Relaxed structures: InVO4

In InVO4, one In atom in 4 (site 1 of 2) was replaced by Al, Hg or Tl. All runs used one cell of 24 atoms, in which the atoms and the lattice relaxed.

InVO4 (C2/m), relaxed in r2SCAN:
{"group": "C2/m", "cell": {"a": 10.306, "b": 9.429, "c": 7.058, "beta": 104.8}, "sites": [["In", "4g", 0, 0.1875, 0], ["In", "4i", 0.2112, 0, 0.3683], ["O", "4i", 0.1412, 0, 0.0387], ["O", "4i", 0.2067, 0, 0.6622], ["O", "8j", 0.048, 0.1553, 0.313], ["O", "8j", 0.1324, 0.3498, 0.6079], ["O", "8j", 0.1402, 0.3512, 0.0269], ["V", "4h", 0, 0.252, 0.5], ["V", "4i", 0.2268, 0.5, 0.095]]}

Al substituting for In (site 1 of 2) in InVO4 (C2/m), 1 in 4, relaxed in r2SCAN:
24
Lattice="5.1447 -4.5627 -0.0318 5.1447 4.5627 -0.0318 -1.8539 0 6.6967" pbc="T T T"
Al 5.145 -2.788 -0.032
In 5.145 2.862 -0.032
O 6.493 -1.538 0.144
O 6.489 1.268 0.129
O 1.366 0.067 0.203
V 7.293 -0.101 0.578
O 5.003 -3.067 1.883
O 5.085 3.183 2.051
O 7.568 -0.033 2.23
In 1.469 0.104 2.41
O 3.077 1.41 2.541
O 3.015 -1.356 2.66
V 4.218 -2.274 3.317
V 4.218 2.323 3.317
O 5.421 -1.356 3.973
O 5.358 1.41 4.092
In 6.966 0.104 4.223
O 0.867 -0.033 4.403
O 3.351 3.183 4.582
O 3.433 -3.067 4.75
V 1.142 -0.101 6.055
O 7.07 0.067 6.43
O 1.942 -1.538 6.489
O 1.947 1.268 6.504

Al substituting for In (site 1 of 2) in InVO4 (C2/m), 1 in 4, relaxed in PBEsol:
24
Lattice="5.1412 -4.5594 -0.033 5.1412 4.5594 -0.033 -1.8542 0 6.7028" pbc="T T T"
Al 5.141 -2.808 -0.033
In 5.141 2.86 -0.033
O 6.49 -1.541 0.137
O 6.483 1.263 0.113
O 1.357 0.077 0.2
V 7.289 -0.105 0.571
O 5 -3.065 1.89
O 5.084 3.184 2.05
O 7.554 -0.035 2.225
In 1.469 0.107 2.415
O 3.078 1.411 2.539
O 3.016 -1.351 2.655
V 4.214 -2.272 3.318
V 4.214 2.329 3.318
O 5.413 -1.351 3.982
O 5.35 1.411 4.097
In 6.959 0.107 4.222
O 0.874 -0.035 4.412
O 3.344 3.184 4.586
O 3.429 -3.065 4.747
V 1.139 -0.105 6.066
O 7.072 0.077 6.437
O 1.939 -1.541 6.5
O 1.945 1.263 6.524

Al substituting for In (site 1 of 2) in InVO4 (C2/m), 1 in 4, relaxed in r2SCAN+rVV10:
24
Lattice="5.13 -4.5422 -0.0378 5.13 4.5422 -0.0378 -1.8565 0 6.685" pbc="T T T"
Al 5.13 -2.79 -0.038
In 5.13 2.85 -0.038
O 6.48 -1.539 0.137
O 6.473 1.265 0.126
O 1.356 0.075 0.197
V 7.278 -0.104 0.572
O 4.987 -3.055 1.874
O 5.076 3.171 2.039
O 7.562 -0.036 2.223
In 1.467 0.109 2.404
O 3.07 1.41 2.517
O 3 -1.353 2.642
V 4.202 -2.269 3.305
V 4.202 2.324 3.305
O 5.403 -1.353 3.967
O 5.333 1.41 4.093
In 6.936 0.109 4.205
O 0.841 -0.036 4.387
O 3.328 3.171 4.57
O 3.417 -3.055 4.736
V 1.125 -0.104 6.038
O 7.048 0.075 6.413
O 1.924 -1.539 6.472
O 1.931 1.265 6.483

Al substituting for In (site 1 of 2) in InVO4 (C2/m), 1 in 4, relaxed in HSE06:
24
Lattice="5.1432 -4.5742 -0.0208 5.1432 4.5742 -0.0208 -1.8392 0 6.6732" pbc="T T T"
Al 5.143 -2.764 -0.021
In 5.143 2.867 -0.021
O 6.482 1.262 0.14
O 6.488 -1.523 0.158
O 1.381 0.049 0.212
V 7.281 -0.095 0.588
O 5.003 -3.07 1.891
O 5.077 3.184 2.062
O 7.543 -0.028 2.226
In 1.466 0.101 2.405
O 3.083 1.402 2.565
O 3.031 -1.355 2.676
V 4.224 -2.266 3.316
V 4.224 2.309 3.316
O 5.416 -1.355 3.956
O 5.365 1.402 4.067
In 6.981 0.101 4.227
O 0.905 -0.028 4.405
O 3.37 3.184 4.569
O 3.444 -3.07 4.741
V 1.166 -0.095 6.044
O 7.066 0.049 6.42
O 1.96 -1.523 6.473
O 1.965 1.262 6.491

Hg substituting for In (site 1 of 2) in InVO4 (C2/m), 1 in 4, spin-polarized, relaxed in r2SCAN (doubtful):
24
Lattice="5.1036 -4.8427 -0.0122 5.1036 4.8427 -0.0122 -1.8143 0 6.8405" pbc="T T T"
Hg 5.104 -3.003 -0.012
In 5.104 3.056 -0.012
O 3.818 -1.196 0.05
O 6.563 1.573 0.205
O 1.402 -0.079 0.313
V 7.231 0.079 0.577
O 5.003 3.308 2.149
O 5.009 -3.415 2.197
O 7.404 -0.117 2.237
In 1.48 -0.052 2.546
O 3.019 -1.502 2.678
O 3.023 1.413 2.688
V 4.196 -2.425 3.408
V 4.196 2.352 3.408
O 5.374 -1.502 4.139
O 5.37 1.413 4.128
In 6.912 -0.052 4.27
O 3.384 -3.415 4.619
O 0.989 -0.117 4.579
O 3.39 3.308 4.668
V 1.162 0.079 6.239
O 6.99 -0.079 6.504
O 1.83 1.573 6.611
O 4.575 -1.196 6.766

Hg substituting for In (site 1 of 2) in InVO4 (C2/m), 1 in 4, spin-polarized, relaxed in PBEsol:
24
Lattice="5.114 -4.8301 -0.0044 5.114 4.8301 -0.0044 -1.8076 0 6.8328" pbc="T T T"
Hg 5.114 -3.009 -0.004
O 3.816 -1.224 0.02
In 5.114 3.045 -0.004
O 6.56 1.548 0.202
O 1.402 -0.076 0.31
V 7.247 0.067 0.595
O 5.031 -3.395 2.2
O 5.021 3.307 2.152
O 7.429 -0.102 2.258
In 1.493 -0.046 2.538
O 3.042 -1.485 2.669
O 3.039 1.415 2.689
V 4.21 -2.412 3.412
V 4.21 2.355 3.412
O 5.382 1.415 4.135
O 5.378 -1.485 4.155
In 6.927 -0.046 4.286
O 3.39 -3.395 4.624
O 0.991 -0.102 4.566
O 3.4 3.307 4.672
V 1.174 0.067 6.229
O 7.019 -0.076 6.514
O 1.86 1.548 6.622
O 4.604 -1.224 6.804

Tl substituting for In (site 1 of 2) in InVO4 (C2/m), 1 in 4, relaxed in r2SCAN:
24
Lattice="5.1477 -4.7818 0.023 5.1477 4.7818 0.023 -1.7826 0 6.8467" pbc="T T T"
Tl 5.148 -2.977 0.023
In 5.148 2.985 0.023
O 6.519 -1.324 0.218
O 6.58 1.475 0.23
O 1.4 -0.05 0.289
V 7.314 0.047 0.696
O 5.111 -3.329 2.218
O 5.081 3.272 2.179
O 7.561 0.017 2.354
In 1.53 -0.042 2.534
O 3.103 -1.457 2.684
O 3.086 1.408 2.713
V 4.256 -2.383 3.446
V 4.256 2.337 3.446
O 5.41 -1.457 4.208
O 5.427 1.408 4.18
In 6.983 -0.042 4.359
O 0.952 0.017 4.539
O 3.402 -3.329 4.675
O 3.432 3.272 4.714
V 1.199 0.047 6.197
O 7.113 -0.05 6.603
O 1.994 -1.324 6.675
O 1.933 1.475 6.663

Tl substituting for In (site 1 of 2) in InVO4 (C2/m), 1 in 4, relaxed in PBEsol:
24
Lattice="5.1502 -4.7802 0.0181 5.1502 4.7802 0.0181 -1.79 0 6.8456" pbc="T T T"
Tl 5.15 -2.979 0.018
In 5.15 2.987 0.018
O 6.523 -1.322 0.183
O 6.581 1.475 0.212
O 1.398 -0.047 0.291
V 7.316 0.046 0.678
O 5.11 -3.329 2.214
O 5.082 3.273 2.172
O 7.55 0.008 2.338
In 1.528 -0.041 2.535
O 3.103 -1.454 2.68
O 3.087 1.408 2.707
V 4.255 -2.382 3.441
V 4.255 2.34 3.441
O 5.407 -1.454 4.202
O 5.423 1.408 4.175
In 6.982 -0.041 4.347
O 0.96 0.008 4.543
O 3.4 -3.329 4.668
O 3.428 3.273 4.709
V 1.194 0.046 6.204
O 7.112 -0.047 6.591
O 1.988 -1.322 6.699
O 1.929 1.475 6.67

Tl substituting for In (site 1 of 2) in InVO4 (C2/m), 1 in 4, relaxed in r2SCAN+rVV10:
24
Lattice="5.1315 -4.7668 0.0213 5.1315 4.7668 0.0213 -1.7792 0 6.8274" pbc="T T T"
Tl 5.131 -2.968 0.021
In 5.131 2.977 0.021
O 6.5 -1.321 0.218
O 6.567 1.479 0.23
O 1.393 -0.05 0.285
V 7.295 0.048 0.697
O 5.097 -3.323 2.208
O 5.066 3.264 2.169
O 7.55 0.017 2.353
In 1.529 -0.044 2.522
O 3.094 -1.457 2.664
O 3.075 1.406 2.693
V 4.242 -2.382 3.435
V 4.242 2.333 3.435
O 5.39 -1.457 4.206
O 5.409 1.406 4.176
In 6.955 -0.044 4.348
O 0.934 0.017 4.517
O 3.387 -3.323 4.662
O 3.418 3.264 4.701
V 1.189 0.048 6.173
O 7.091 -0.05 6.585
O 1.917 1.479 6.64
O 1.984 -1.321 6.652

Tl substituting for In (site 1 of 2) in InVO4 (C2/m), 1 in 4, relaxed in HSE06:
24
Lattice="5.146 -4.7734 0.0263 5.146 4.7734 0.0263 -1.7776 0 6.8305" pbc="T T T"
Tl 5.146 -2.97 0.026
In 5.146 2.975 0.026
O 6.518 -1.322 0.222
O 6.566 1.451 0.23
O 1.403 -0.044 0.294
V 7.305 0.041 0.69
O 5.103 -3.309 2.215
O 5.079 3.262 2.18
O 7.541 0.015 2.337
In 1.522 -0.036 2.537
O 3.108 -1.445 2.702
O 3.094 1.405 2.725
V 4.257 -2.366 3.442
V 4.257 2.327 3.442
O 5.406 -1.445 4.181
O 5.42 1.405 4.158
In 6.992 -0.036 4.346
O 0.973 0.015 4.546
O 3.411 -3.309 4.668
O 3.436 3.262 4.703
V 1.209 0.041 6.193
O 7.111 -0.044 6.59
O 1.997 -1.322 6.662
O 1.948 1.451 6.653
